Cd2InScO5 (P63/mmc)

Cd2InScO5 was derived from Zn2InGaO5 (P63/mmc) by replacing Ga by Sc, then replacing Zn by Cd.

How was it computed?
VASP relaxed the cell in PBEsol, with PBE PAW potentials (O, Sc_sv, Cd, In_d), a 520 eV cutoff, Gaussian smearing of 0.02 eV. That geometry also served for the hybrid HSE06 (VASP). A copy was also relaxed with the machine-learned potential SevenNet-0+D3(BJ).

Computing times, on virtual CPUs of a shared server
Method | k-points | One run
PBEsol (VASP) | 7×7×1 | 4.5 min on 1 CPU
mBJ (VASP) | 7×7×1 | 4.8 min on 2 CPUs
HSE06 (VASP) | 4×4×1 | 9.1 min on 8 CPUs
SevenNet-0+D3(BJ) | n/a | under 1 s on 1 CPU
One run is the wall time to compute the 18-atom cell from scratch, at fixed geometry with those k-points, plus any analysis of its bands, orbitals and charges, which differs between methods.

Where are the atoms?
The crystal is hexagonal (P63/mmc). Its primitive cell in POSCAR format:
Cd2InScO5
1.0
-3.4792 0 0
1.7396 -3.0131 0
0 0 24.5111
O Cd Sc In
10 4 2 2
Direct
0.3333 0.6667 0.5409
0 0 0.6644
0.3333 0.6667 0.75
0 0 0.8356
0.3333 0.6667 0.9591
0.6667 0.3333 0.0409
0 0 0.1644
0.6667 0.3333 0.25
0 0 0.3356
0.6667 0.3333 0.4591
0.3333 0.6667 0.6303
0.3333 0.6667 0.8697
0.6667 0.3333 0.1303
0.6667 0.3333 0.3697
0 0 0.75
0 0 0.25
0 0 0.5
0 0 0

What is known of its stability?
At 0 K, PBEsol finds no imaginary vibration at the zone centre.

What does the calculation predict?
Band gap (eV): PBEsol gives 0.67, HSE06 gives 2.05
Formation energy (eV/atom): PBEsol gives −1.882, SevenNet-0+D3(BJ) gives −1.902
Volume per atom (Å³): PBEsol gives 14.28, SevenNet-0+D3(BJ) gives 14.52
Bulk modulus (GPa): PBEsol gives 136, SevenNet-0+D3(BJ) gives 127

In PBEsol the gap is direct; the valence edge is mainly O p.